Relaxed structures: Y5Sc3As8

One point defect at a time was put into Y5Sc3As8: As vacancy (next to 3 Sc and 3 Y); Y vacancy (site 1 of 3); Y vacancy (site 2 of 3). The perfect cell has 32 atoms. Its lattice was held, and the atoms relaxed.

A neutral As vacancy (next to 3 Sc and 3 Y) in Y5Sc3As8 (R-3m), 32-atom cell, spin-polarized, relaxed in r2SCAN (VASP):
{"group": "R3m", "cell": {"a": 8.068, "c": 39.482}, "sites": [["As", "3a", 0, 0, 0.3731], ["As", "3a", 0, 0, 0.6276], ["As", "3a", 0, 0, 0.8732], ["As", "9b", 0.0049, 0.5025, 0.3738], ["As", "9b", 0.009, 0.5045, 0.8724], ["As", "9b", 0.17, 0.3399, 0.4598], ["As", "9b", 0.17, 0.34, 0.9598], ["Sc", "9b", 0.0116, 0.5058, 0.5013], ["Sc", "9b", 0.1668, 0.3336, 0.3331], ["Y", "3a", 0, 0, 0], ["Y", "3a", 0, 0, 0.2497], ["Y", "3a", 0, 0, 0.4997], ["Y", "3a", 0, 0, 0.7499], ["Y", "9b", 0.0023, 0.5011, 0.2505], ["Y", "9b", 0.1686, 0.3371, 0.0824]]}

A neutral As vacancy (next to 3 Sc and 3 Y) in Y5Sc3As8 (R-3m), 32-atom cell, spin-polarized, relaxed in PBEsol (GPAW):
{"group": "R3m", "cell": {"a": 7.967, "c": 38.875}, "sites": [["As", "3a", 0, 0, 0.1267], ["As", "3a", 0, 0, 0.3722], ["As", "3a", 0, 0, 0.6272], ["As", "9b", 0.0069, 0.5035, 0.8734], ["As", "9b", 0.007, 0.5035, 0.3734], ["As", "9b", 0.1694, 0.3388, 0.9597], ["As", "9b", 0.1713, 0.3426, 0.461], ["Sc", "9b", 0.0005, 0.5002, 0.0003], ["Sc", "9b", 0.173, 0.346, 0.8319], ["Y", "3a", 0, 0, 0], ["Y", "3a", 0, 0, 0.2501], ["Y", "3a", 0, 0, 0.5003], ["Y", "3a", 0, 0, 0.7503], ["Y", "9b", 0.0049, 0.5024, 0.2511], ["Y", "9b", 0.168, 0.3359, 0.0828]]}

A neutral Y vacancy (site 1 of 3) in Y5Sc3As8 (R-3m), 32-atom cell, relaxed in r2SCAN (VASP):
{"group": "R-3m", "cell": {"a": 8.068, "c": 39.482}, "sites": [["As", "6c", 0, 0, 0.1272], ["As", "6c", 0, 0, 0.3725], ["As", "18h", 0.0048, 0.5024, 0.3721], ["As", "18h", 0.0065, 0.5032, 0.8736], ["Sc", "9d", 0, 0.5, 0.5], ["Sc", "9e", 0, 0.5, 0], ["Y", "3b", 0, 0, 0.5], ["Y", "6c", 0, 0, 0.2509], ["Y", "18h", 0.0042, 0.5021, 0.7482]]}

A neutral Y vacancy (site 1 of 3) in Y5Sc3As8 (R-3m), 32-atom cell, relaxed in PBEsol (GPAW):
{"group": "R-3m", "cell": {"a": 7.967, "c": 38.875}, "sites": [["As", "6c", 0, 0, 0.1273], ["As", "6c", 0, 0, 0.3723], ["As", "18h", 0.0001, 0.5001, 0.3713], ["As", "18h", 0.0077, 0.5039, 0.8737], ["Sc", "9d", 0, 0.5, 0.5], ["Sc", "9e", 0, 0.5, 0], ["Y", "3b", 0, 0, 0.5], ["Y", "6c", 0, 0, 0.2516], ["Y", "18h", 0.0036, 0.5018, 0.7484]]}

A neutral Y vacancy (site 2 of 3) in Y5Sc3As8 (R-3m), 32-atom cell, relaxed in r2SCAN (VASP):
{"group": "R-3m", "cell": {"a": 8.068, "c": 39.482}, "sites": [["As", "6c", 0, 0, 0.1227], ["As", "6c", 0, 0, 0.3775], ["As", "18h", 0.006, 0.503, 0.1234], ["As", "18h", 0.011, 0.5055, 0.6236], ["Sc", "18h", 0.0052, 0.5026, 0.7486], ["Y", "3b", 0, 0, 0.5], ["Y", "6c", 0, 0, 0.2507], ["Y", "9d", 0, 0.5, 0.5], ["Y", "9e", 0, 0.5, 0]]}

A neutral Y vacancy (site 2 of 3) in Y5Sc3As8 (R-3m), 32-atom cell, relaxed in PBEsol (GPAW):
{"group": "R-3m", "cell": {"a": 7.967, "c": 38.875}, "sites": [["As", "6c", 0, 0, 0.1224], ["As", "6c", 0, 0, 0.3775], ["As", "18h", 0.0055, 0.5027, 0.623], ["As", "18h", 0.0161, 0.5081, 0.1241], ["Sc", "18h", 0.004, 0.502, 0.2489], ["Y", "3a", 0, 0, 0], ["Y", "6c", 0, 0, 0.2486], ["Y", "9d", 0, 0.5, 0.5], ["Y", "9e", 0, 0.5, 0]]}
